In2Ti2Al3Sb7 (R3m)

In2Ti2Al3Sb7 was modelled from In2Ga2Al3Sb7 (R3m; itself made from AlSb by substitution) by replacing Ga by Ti.

VASP relaxed the cell in r2SCAN, with PBE PAW potentials (Al, Ti_sv, In_d, Sb), a 520 eV cutoff, Gaussian smearing of 0.1 eV. A copy was also relaxed with PBEsol (VASP) and the machine-learned potential PET-OMat-S.

Computing times, on virtual CPUs of a shared Intel Xeon server
Method | k-points | One run
r2SCAN (VASP) | 8×8×8 | 22 min on 16 CPUs
PBEsol (VASP) | 8×8×8 | 10 min on 16 CPUs
HSE06 (VASP) | 4×4×4 | 4.8 h on 16 CPUs
PET-OMat-S | n/a | under 1 s on 1 CPU
One run is the wall time to compute the 14-atom cell from scratch, at fixed geometry with those k-points, plus any analysis of its bands, orbitals and charges, which differs between methods.

An atom moved by 1.5 Å as the cell relaxed, so its bonds may not be those that it was built with. A machine-learned potential finds that this structure, once disturbed, distorts and gains at least 16 meV per atom. r2SCAN tends to overstate a metal's moments. The density of states is a broadened average over interpolated bands, and can be 20% or more from the value at the Fermi level itself. The spins were started parallel, and another order may lie lower.

data_In2Ti2Al3Sb7
_symmetry_space_group_name_H-M 'R3m'
_symmetry_Int_Tables_number 160
_cell_length_a 4.52
_cell_length_b 4.52
_cell_length_c 71.084
_cell_angle_alpha 90
_cell_angle_beta 90
_cell_angle_gamma 120
loop_
_atom_site_label
_atom_site_fract_x
_atom_site_fract_y
_atom_site_fract_z
Al1 0 0 0.8592
Al2 0 0 0.1431
Al3 0 0 0.427
Ti1 0 0 0.992
Ti2 0 0 0.3063
In1 0 0 0.5774
In2 0 0 0.7084
Sb1 0 0 0.9556
Sb2 0 0 0.2601
Sb3 0 0 0.5373
Sb4 0 0 0.8213
Sb5 0 0 0.1052
Sb6 0 0 0.3893
Sb7 0 0 0.6678

At 0 K, PET-OMat-S finds a vibration that is very soft or unstable.

Method | Formation energy (eV/atom) | Spin moment per atom (μB) | Volume per atom (Å³) | Density of states within 0.4 eV of E_F (states/eV per atom)
r2SCAN | −0.167 | 0.16 | 29.94 | 0.25
PBEsol | −0.035 | 0.04 | 29.02 | 0.40
PET-OMat-S | −0.055 | n/a | 30.30 | n/a

It has no band gap in r2SCAN, and the states at the Fermi level are mainly Ti d.